Relaxed structures: AuSn

Biaxial strain was applied to AuSn in the (10-10) plane. Positive strain is tensile. The atoms and the rest of the lattice relaxed, so that the only stress is the imposed one.

AuSn (P63/mmc), +1% biaxial strain in the (10-10) plane, relaxed in r2SCAN (VASP):
{"group": "Cmcm", "cell": {"a": 4.403, "b": 7.431, "c": 5.656}, "sites": [["Au", "4a", 0, 0, 0], ["Sn", "4c", 0, 0.3375, 0.75]]}

AuSn (P63/mmc), +1% biaxial strain in the (10-10) plane, relaxed in PBEsol (VASP):
{"group": "Cmcm", "cell": {"a": 4.379, "b": 7.391, "c": 5.593}, "sites": [["Au", "4a", 0, 0, 0], ["Sn", "4c", 0, 0.3373, 0.75]]}

AuSn (P63/mmc), +2% biaxial strain in the (10-10) plane, relaxed in r2SCAN (VASP):
{"group": "Cmcm", "cell": {"a": 4.446, "b": 7.334, "c": 5.712}, "sites": [["Au", "4a", 0, 0, 0], ["Sn", "4c", 0, 0.3407, 0.75]]}

AuSn (P63/mmc), +2% biaxial strain in the (10-10) plane, relaxed in PBEsol (VASP):
{"group": "Cmcm", "cell": {"a": 4.423, "b": 7.288, "c": 5.649}, "sites": [["Au", "4a", 0, 0, 0], ["Sn", "4c", 0, 0.3408, 0.75]]}

AuSn (P63/mmc), +3% biaxial strain in the (10-10) plane, relaxed in r2SCAN (VASP):
{"group": "Cmcm", "cell": {"a": 4.49, "b": 7.251, "c": 5.768}, "sites": [["Au", "4a", 0, 0, 0], ["Sn", "4c", 0, 0.3435, 0.75]]}

AuSn (P63/mmc), +3% biaxial strain in the (10-10) plane, relaxed in PBEsol (VASP):
{"group": "Cmcm", "cell": {"a": 4.466, "b": 7.203, "c": 5.704}, "sites": [["Au", "4a", 0, 0, 0], ["Sn", "4c", 0, 0.3437, 0.75]]}

AuSn (P63/mmc), +3% biaxial strain in the (10-10) plane, other dimensions held, relaxed in r2SCAN (VASP):
{"group": "Cmcm", "cell": {"a": 4.49, "b": 7.551, "c": 5.768}, "sites": [["Au", "4a", 0, 0, 0], ["Sn", "4c", 0, 0.3376, 0.75]]}

AuSn (P63/mmc), +3% biaxial strain in the (10-10) plane, other dimensions held, relaxed in PBEsol (VASP):
{"group": "Cmcm", "cell": {"a": 4.466, "b": 7.51, "c": 5.704}, "sites": [["Au", "4a", 0, 0, 0], ["Sn", "4c", 0, 0.3375, 0.75]]}
